Crystal record: Ir4P4TeS3 (R3)

This crystal was built from IrPTe (P213) by replacing 75% of the Te by S in an ordered pattern.

Method
We optimised the atoms and lattice with plane-wave HSE06 in our DFT code, keeping the symmetry. For comparison we relaxed it with r2SCAN (our DFT code) and the machine-learned potential PET-OMat-S.

Computing times, on virtual CPUs of a shared AMD EPYC server
Method | k-points | One run
HSE06 (our DFT code) | 4×4×4 | 68 s on 2 CPUs
r2SCAN (our DFT code) | 4×4×4 | 29 s on 1 CPU
r2SCAN+D3(BJ)-ATM (our DFT code) | 4×4×4 | 23 s on 1 CPU
TASK (GPAW) | 4×4×4 | not given
r2SCAN0 (our DFT code) | 3×3×3 | 96 s on 1 CPU
PET-OMat-S | n/a | under 1 s on 1 CPU
One run is the wall time to compute the 12-atom cell from scratch, at fixed geometry with those k-points, plus any analysis of its bands, orbitals and charges, which differs between methods. Semilocal runs correct the energies, forces and stresses of r2SCAN0 (our DFT code) for a coarse k-mesh, and a single run's time leaves them out.

Spin-orbit coupling is left out of the properties listed below, though the crystal holds Ir and Te. The formation energy's elemental references include orthorhombic P and the S8 molecule.

Structure
The crystal is trigonal (R3). Its primitive cell in extended XYZ format, in Å:
12
Lattice="5.7518 0.0471 0.0471 0.0471 5.7518 -0.0471 0.0471 -0.0471 5.7518" pbc="T T T"
P 5.014 4.939 4.967
P 3.684 0.832 2.087
P 2.189 3.61 0.711
P 0.86 2.068 3.684
S 3.742 3.676 3.678
S 4.973 2.104 0.824
S 2.123 0.779 4.956
Te 0.815 4.984 2.084
Ir 1.526 1.534 1.461
Ir 1.486 4.226 4.386
Ir 4.399 1.4 4.3
Ir 4.265 4.36 1.373

Stability
At 0 K, HSE06 finds no imaginary vibration at the zone centre. Its HSE06 energy of mixing from IrPTe and IrPS in the P213 structure is +78 meV/atom.

Properties
Property | HSE06 | r2SCAN | PET-OMat-S
Band gap (eV) | 2.04 | 1.52 | n/a
Formation energy (eV/atom) | −0.815 | −0.733 | −0.621
Volume per atom (Å³) | 15.85 | 16.12 | 16.30
Bulk modulus (GPa) | n/a | n/a | 175

In HSE06 the gap is indirect. r2SCAN0 typically makes a semiconductor's gap 0.7 eV too wide. The hybrid r2SCAN0 in our DFT code disagrees on the band gap, giving 2.92 eV.